Computed properties of MoAl2Cu (P4/mmm)

This crystal was built from MoPt2Cu (P4/mmm) by replacing Pt by Al.

Structure relaxed by PBEsol in our DFT code. Relaxed separately: the machine-learned potential PET-OMat-S.

Computing times, on virtual CPUs of a shared AMD EPYC server
Method | k-points | One run
PBEsol (our DFT code) | 13×13×5 | 22 s on 1 CPU
r2SCAN (our DFT code) | 13×13×5 | 26 s on 1 CPU
MS-B86bl (VASP) | 13×13×5 | not given
HSE06 (our DFT code) | 11×11×4 | 38 s on 2 CPUs
PET-OMat-S | n/a | under 1 s on 1 CPU
One run is the wall time to compute the 4-atom cell from scratch, at fixed geometry with those k-points, plus any analysis of its bands, orbitals and charges, which differs between methods.

A machine-learned potential finds that this structure, once disturbed, distorts and gains at least 12 meV per atom. The plasma energy is the unscreened one, from the bands' slopes on the Fermi surface, which was sampled on a fine grid of its own, and not on the k-mesh. It is not the plasmon's energy, which is shifted by transitions between bands. Among metals that have been measured, Drude fits to optical data mostly come within 10% of such values for simple and noble metals. They are up to about 40% lower for transition metals and their compounds, and lower still for strongly correlated ones. The mean over directions is a root mean square. The product ρλ of resistivity and mean free path follows from the Fermi surface alone, which was sampled on a fine grid of its own, and not on the k-mesh. It assumes one mean free path λ for all electrons, and gives neither ρ nor λ by itself. The smaller it is, the less resistivity a thin film's or wire's surfaces add. As a guide to real films it is rough: among metals that have been measured, fits to resistivity against thickness match it for some, and are larger for most, at times tenfold. The mean over directions is a harmonic one.

Formation energy (eV/atom): PBEsol gives −0.111, PET-OMat-S gives −0.113
Volume per atom (Å³): PBEsol gives 13.95, PET-OMat-S gives 14.36
Drude plasma energy (mean over directions), in eV: PBEsol gives 6.29
Resistivity times mean free path, ρλ (mean over directions), in 10⁻¹⁶ Ω m²: PBEsol gives 8.24

It has no band gap in PBEsol, and the states at the Fermi level are mainly Mo d. It has none in HSE06 either. The force field EAM disagrees on the volume per atom, giving 16.04 Å³. RPA@r2SCAN in the program VASP has no result, as it didn't converge within the allowed steps.

At 0 K, PBEsol finds no imaginary vibration at the zone centre.

The crystal is tetragonal (P4/mmm). Its primitive cell in extended XYZ format, in Å:
4
Lattice="2.7252 0 0 0 2.7252 0 0 0 7.5114" pbc="T T T"
Cu 0 0 3.756
Mo 0 0 0
Al 1.363 1.363 2.017
Al 1.363 1.363 5.494